Relaxed structures: CsNaHgF6

One point defect at a time was put into CsNaHgF6: F vacancy; O interstitial. The perfect cell has 27 atoms. Its lattice was held, and the atoms relaxed.

CsNaHgF6 (P312), relaxed in PBEsol (our DFT code):
{"group": "P312", "cell": {"a": 5.902, "c": 6.229}, "sites": [["Cs", "1a", 0, 0, 0], ["F", "6l", 0.3866, 0.0311, 0.6876], ["Hg", "1f", "2/3", "1/3", 0.5], ["Na", "1d", "1/3", "2/3", 0.5]]}

CsNaHgF6 (P312), relaxed in LDA (CP2K):
{"group": "P312", "cell": {"a": 5.712, "c": 6.161}, "sites": [["Cs", "1a", 0, 0, 0], ["F", "6l", 0.3807, 0.023, 0.6905], ["Hg", "1f", "2/3", "1/3", 0.5], ["Na", "1d", "1/3", "2/3", 0.5]]}

A neutral F vacancy in CsNaHgF6 (P312), 27-atom cell, relaxed in PBEsol (our DFT code):
26
Lattice="5.9023 0 6.2286 -2.9511 5.1115 6.2286 -2.9511 -5.1115 6.2286" pbc="T T T"
F -1.226 1.492 4.134
F -0.996 -2.169 4.529
Cs -0.017 0.07 6.232
Cs -2.477 -4.747 6.529
F 1.194 2.189 7.686
F 1.561 -2.309 7.8
F 3.638 0.225 7.932
F -1.349 -2.303 7.989
F -2.245 3.27 8.294
F -2.05 0.145 8.461
Hg 2.848 1.63 9.093
Na -0.114 3.345 9.058
Hg 0.181 -2.766 9.223
Na 3.235 -1.682 9.268
Na -3.069 -1.814 9.567
Hg -2.917 1.6 9.589
F 1.819 0.041 9.961
F 1.988 2.978 10.254
F 1.707 -2.976 10.514
F -1.181 1.955 10.572
F -1.202 -2.79 10.697
F -3.244 -0.121 10.997
Cs -0.649 -0.176 12.723
F 1.048 -2.013 14.379
F -2.872 0.254 14.562
F 1.246 1.401 14.816

A neutral O interstitial in CsNaHgF6 (P312), 27-atom cell, relaxed in PBEsol (our DFT code):
28
Lattice="5.9023 0 6.2286 -2.9511 5.1115 6.2286 -2.9511 -5.1115 6.2286" pbc="T T T"
F -0.869 -1.987 4.217
F -1.117 1.677 4.164
F 2.542 -0.216 4.522
O 3.288 -0.412 6.022
Cs -2.453 -4.776 6.19
Cs 0.037 -0.078 6.284
F 1.414 -2.076 7.822
F 3.898 -0.043 7.764
F -2.015 3.16 7.821
F -1.503 -3.013 8.221
F -2.079 0.053 8.199
F 1.401 2.016 8.155
Na -0.135 3.478 8.879
Na 3.146 -1.703 9.151
Hg 3.12 1.721 9.218
Hg 0.177 -3.175 9.317
Hg -2.841 1.666 9.299
Na -2.824 -1.67 9.526
F -1.092 1.939 10.226
F 2.269 0.203 10.267
F 1.841 -3.2 10.446
F -0.909 -2.168 10.768
F -3.145 0.039 10.85
F 0.869 3.421 12.115
Cs -0.199 0.135 12.407
F -2.232 0.233 14.388
F 1.054 -1.812 14.531
F 1.312 1.478 14.601
